Relaxed structures: TaCoAl5

In TaCoAl5, every Ta atom was replaced by Mo or W. Each began in the structure of TaCoAl5, and the atoms and the lattice relaxed within its symmetry.

TaCoAl5 (P4/mmm), relaxed in optB86b-vdW (VASP):
{"group": "P4/mmm", "cell": {"a": 4.056, "c": 6.508}, "sites": [["Al", "1c", 0.5, 0.5, 0], ["Al", "4i", 0, 0.5, 0.2996], ["Co", "1b", 0, 0, 0.5], ["Ta", "1a", 0, 0, 0]]}

TaCoAl5 (P4/mmm), relaxed in HISS (our DFT code):
{"group": "P4/mmm", "cell": {"a": 4.015, "c": 6.469}, "sites": [["Al", "1c", 0.5, 0.5, 0], ["Al", "4i", 0, 0.5, 0.3018], ["Co", "1b", 0, 0, 0.5], ["Ta", "1a", 0, 0, 0]]}

TaCoAl5 (P4/mmm), relaxed in optB88-vdW (SIESTA):
{"group": "P4/mmm", "cell": {"a": 4.089, "c": 6.558}, "sites": [["Al", "1c", 0.5, 0.5, 0], ["Al", "4i", 0, 0.5, 0.2992], ["Co", "1b", 0, 0, 0.5], ["Ta", "1a", 0, 0, 0]]}

MoCoAl5 (P4/mmm), spin-polarized, relaxed in PBEsol (our DFT code):
{"group": "P4/mmm", "cell": {"a": 4.05, "c": 6.272}, "sites": [["Al", "1c", 0.5, 0.5, 0], ["Al", "4i", 0, 0.5, 0.293], ["Co", "1b", 0, 0, 0.5], ["Mo", "1a", 0, 0, 0]]}

MoCoAl5 (P4/mmm), spin-polarized, relaxed in optB86b-vdW (VASP):
{"group": "P4/mmm", "cell": {"a": 4.068, "c": 6.297}, "sites": [["Al", "1c", 0.5, 0.5, 0], ["Al", "4i", 0, 0.5, 0.2929], ["Co", "1b", 0, 0, 0.5], ["Mo", "1a", 0, 0, 0]]}

MoCoAl5 (P4/mmm), spin-polarized, relaxed in HSE06 (our DFT code):
{"group": "P4/mmm", "cell": {"a": 4.055, "c": 6.288}, "sites": [["Al", "1c", 0.5, 0.5, 0], ["Al", "4i", 0, 0.5, 0.294], ["Co", "1b", 0, 0, 0.5], ["Mo", "1a", 0, 0, 0]]}

MoCoAl5 (P4/mmm), spin-polarized, relaxed in optB88-vdW (SIESTA):
{"group": "P4/mmm", "cell": {"a": 4.111, "c": 6.339}, "sites": [["Al", "1c", 0.5, 0.5, 0], ["Al", "4i", 0, 0.5, 0.2923], ["Co", "1b", 0, 0, 0.5], ["Mo", "1a", 0, 0, 0]]}

WCoAl5 (P4/mmm), relaxed in PBEsol (our DFT code):
{"group": "P4/mmm", "cell": {"a": 4.065, "c": 6.238}, "sites": [["Al", "1c", 0.5, 0.5, 0], ["Al", "4i", 0, 0.5, 0.2916], ["Co", "1b", 0, 0, 0.5], ["W", "1a", 0, 0, 0]]}

WCoAl5 (P4/mmm), relaxed in optB86b-vdW (VASP):
{"group": "P4/mmm", "cell": {"a": 4.082, "c": 6.262}, "sites": [["Al", "1c", 0.5, 0.5, 0], ["Al", "4i", 0, 0.5, 0.2915], ["Co", "1b", 0, 0, 0.5], ["W", "1a", 0, 0, 0]]}

WCoAl5 (P4/mmm), relaxed in HISS (our DFT code):
{"group": "P4/mmm", "cell": {"a": 4.034, "c": 6.237}, "sites": [["Al", "1c", 0.5, 0.5, 0], ["Al", "4i", 0, 0.5, 0.294], ["Co", "1b", 0, 0, 0.5], ["W", "1a", 0, 0, 0]]}

WCoAl5 (P4/mmm), relaxed in HSE06 (our DFT code):
{"group": "P4/mmm", "cell": {"a": 4.061, "c": 6.235}, "sites": [["Al", "1c", 0.5, 0.5, 0], ["Al", "4i", 0, 0.5, 0.2928], ["Co", "1b", 0, 0, 0.5], ["W", "1a", 0, 0, 0]]}

WCoAl5 (P4/mmm), relaxed in optB88-vdW (SIESTA):
{"group": "P4/mmm", "cell": {"a": 4.123, "c": 6.312}, "sites": [["Al", "1c", 0.5, 0.5, 0], ["Al", "4i", 0, 0.5, 0.2913], ["Co", "1b", 0, 0, 0.5], ["W", "1a", 0, 0, 0]]}
